Relaxed structures: MnTiCl6

Biaxial strain was applied to a sheet of MnTiCl6 in its plane. Positive strain is tensile. Only the atoms relaxed in the strained cells.

A sheet of MnTiCl6, spin-polarized, relaxed in PBEsol (GPAW):
8
Lattice="6.1574 0 0 -3.0787 5.3324 0 0 0 15.7682" pbc="T T F"
Cl 1.906 0.095 6.518
Cl 5.122 1.603 6.518
Cl 2.208 3.634 6.518
Ti 0 0 7.884
Mn 3.079 1.777 7.884
Cl 4.251 0.095 9.25
Cl 1.035 1.603 9.25
Cl 3.949 3.634 9.25

A sheet of MnTiCl6, -2.4% biaxial strain in its plane, spin-polarized, relaxed in PBEsol (GPAW):
8
Lattice="6.0097 0 0 -3.0049 5.2046 0 0 0 15.7682" pbc="T T F"
Cl 1.893 0.048 6.505
Cl 5.021 1.615 6.505
Cl 2.1 3.541 6.505
Ti 0 0 7.884
Mn 3.005 1.735 7.884
Cl 4.117 0.048 9.263
Cl 0.988 1.615 9.263
Cl 3.909 3.541 9.263

A sheet of MnTiCl6, -1.2% biaxial strain in its plane, spin-polarized, relaxed in PBEsol (GPAW):
8
Lattice="6.0836 0 0 -3.0418 5.2685 0 0 0 15.7682" pbc="T T F"
Cl 1.9 0.071 6.512
Cl 5.072 1.61 6.512
Cl 2.153 3.588 6.512
Ti 0 0 7.884
Mn 3.042 1.756 7.884
Cl 4.184 0.071 9.256
Cl 1.011 1.61 9.256
Cl 3.93 3.588 9.256

A sheet of MnTiCl6, +1.2% biaxial strain in its plane, spin-polarized, relaxed in PBEsol (GPAW):
8
Lattice="6.2314 0 0 -3.1157 5.3965 0 0 0 15.7682" pbc="T T F"
Cl 1.911 0.12 6.523
Cl 5.172 1.595 6.523
Cl 2.264 3.682 6.523
Ti 0 0 7.884
Mn 3.116 1.799 7.884
Cl 4.321 0.12 9.245
Cl 1.059 1.595 9.245
Cl 3.967 3.682 9.245

A sheet of MnTiCl6, +2.4% biaxial strain in its plane, spin-polarized, relaxed in PBEsol (GPAW):
8
Lattice="6.3053 0 0 -3.1526 5.4605 0 0 0 15.7682" pbc="T T F"
Cl 1.915 0.145 6.527
Cl 5.222 1.586 6.527
Cl 2.321 3.73 6.527
Ti 0 0 7.884
Mn 3.153 1.82 7.884
Cl 4.39 0.145 9.241
Cl 1.083 1.586 9.241
Cl 3.984 3.73 9.241
